Relaxed structures: CsAlTe2

Films of CsAlTe2 were cut with (001) or (100) faces. Each has the bulk's composition, and bare surfaces. Indices refer to the conventional cell of the ordered crystal (C2/c). The in-plane lattice was held at the bulk's, and all atoms relaxed.

The (001) surface of CsAlTe2 (C2/c), 11.9 Å film, relaxed in HSE06:
16
Lattice="7.9425 0.0523 0 -3.4917 7.134 0 0 0 23.6636" pbc="T T F"
Te 0.873 4.425 6.442
Cs 4.836 4.307 7.12
Al 0.847 2.349 7.719
Te 6.825 0.827 8.137
Te 2.632 1.696 9.452
Al 0.363 0.647 10.322
Cs 1.12 5.409 10.311
Te 5.134 5.423 11.258
Te -0.569 1.947 12.406
Al 4.201 6.723 13.341
Cs 3.445 1.961 13.353
Te 1.933 5.674 14.211
Te -2.261 6.543 15.527
Al 3.718 5.021 15.945
Cs -0.272 3.062 16.543
Te 3.692 2.945 17.222

The (001) surface of CsAlTe2 (C2/c), 11.9 Å film, relaxed in PBEsol:
16
Lattice="7.7031 0.0004 0 -3.4315 6.8965 0 0 0 23.6636" pbc="T T F"
Te 0.86 4.427 6.547
Cs 4.708 4.207 7.259
Al 0.822 2.307 7.757
Te 6.52 0.772 8.17
Te 2.647 1.587 9.434
Al 0.345 0.627 10.323
Cs 1.084 5.179 10.411
Te 4.954 5.109 11.268
Te -0.573 1.964 12.396
Cs 3.296 1.894 13.253
Al 4.036 6.446 13.341
Te 1.734 5.486 14.229
Te -2.139 6.302 15.494
Al 3.559 4.766 15.906
Cs -0.328 2.866 16.405
Te 3.521 2.646 17.116

The (001) surface of CsAlTe2 (C2/c), 11.9 Å film, relaxed in r2SCAN:
16
Lattice="7.9149 -0.0091 0 -3.5343 7.0819 0 0 0 23.6636" pbc="T T F"
Te 0.843 4.434 6.458
Cs 4.796 4.269 7.175
Al 0.815 2.349 7.722
Te 6.744 0.79 8.16
Te 2.631 1.655 9.42
Al 0.352 0.644 10.318
Cs 1.069 5.346 10.363
Te 5.061 5.298 11.254
Te -0.568 1.955 12.41
Cs 3.424 1.908 13.3
Al 4.141 6.609 13.346
Te 1.861 5.598 14.243
Te -2.252 6.463 15.504
Al 3.677 4.905 15.941
Cs -0.304 2.985 16.488
Te 3.649 2.82 17.205

The (100) surface of CsAlTe2 (C2/c), 11.1 Å film, relaxed in HSE06:
24
Lattice="13.4495 0 0 0 6.5747 0 0 0 23.2791" pbc="T T F"
Te 11.97 1.651 6.438
Te 1.48 4.938 6.438
Al 0.024 0.023 7.808
Al 13.426 3.31 7.808
Cs 4.477 3.214 8.022
Cs 8.973 6.501 8.022
Te 1.388 1.683 9.345
Te 12.061 4.971 9.345
Te 8.132 3.205 10.16
Te 5.318 6.492 10.16
Al 6.671 1.609 11.64
Cs 11.701 1.609 11.64
Cs 1.748 4.897 11.64
Al 6.778 4.897 11.64
Te 8.132 0.014 13.12
Te 5.318 3.301 13.12
Te 1.388 1.535 13.934
Te 12.061 4.822 13.934
Cs 4.477 0.005 15.257
Cs 8.973 3.292 15.257
Al 0.024 3.195 15.471
Al 13.426 6.483 15.471
Te 11.97 1.567 16.841
Te 1.48 4.855 16.841

The (100) surface of CsAlTe2 (C2/c), 11.1 Å film, relaxed in PBEsol:
24
Lattice="13.0972 0 0 0 6.5033 0 0 0 23.2791" pbc="T T F"
Te 11.6 1.616 6.572
Te 1.498 4.868 6.572
Al 0.018 0.002 7.943
Al 13.079 3.253 7.943
Cs 4.425 3.176 8.156
Cs 8.672 6.428 8.156
Te 1.412 1.641 9.483
Te 11.686 4.892 9.483
Te 7.993 3.165 10.169
Te 5.104 6.417 10.169
Al 6.492 1.592 11.64
Cs 11.394 1.592 11.64
Cs 1.703 4.843 11.64
Al 6.605 4.843 11.64
Te 7.993 0.018 13.11
Te 5.104 3.27 13.11
Te 1.412 1.543 13.797
Te 11.686 4.794 13.797
Cs 4.425 0.007 15.123
Cs 8.672 3.259 15.123
Al 0.018 3.182 15.336
Al 13.079 6.433 15.336
Te 11.6 1.567 16.707
Te 1.498 4.819 16.707

The (100) surface of CsAlTe2 (C2/c), 11.1 Å film, relaxed in r2SCAN:
24
Lattice="13.4673 0 0 0 6.5701 0 0 0 23.2791" pbc="T T F"
Te 11.974 1.654 6.49
Te 1.494 4.939 6.49
Al 0.017 0.021 7.856
Al 13.45 3.306 7.856
Cs 4.504 3.204 8.067
Cs 8.963 6.489 8.067
Te 1.402 1.675 9.391
Te 12.065 4.96 9.391
Te 8.161 3.202 10.167
Te 5.306 6.488 10.167
Al 6.682 1.608 11.64
Cs 11.7 1.608 11.64
Cs 1.767 4.893 11.64
Al 6.786 4.893 11.64
Te 8.161 0.014 13.112
Te 5.306 3.299 13.112
Te 1.402 1.541 13.888
Te 12.065 4.826 13.888
Cs 4.504 0.012 15.212
Cs 8.963 3.297 15.212
Al 0.017 3.195 15.424
Al 13.45 6.48 15.424
Te 11.974 1.562 16.789
Te 1.494 4.847 16.789
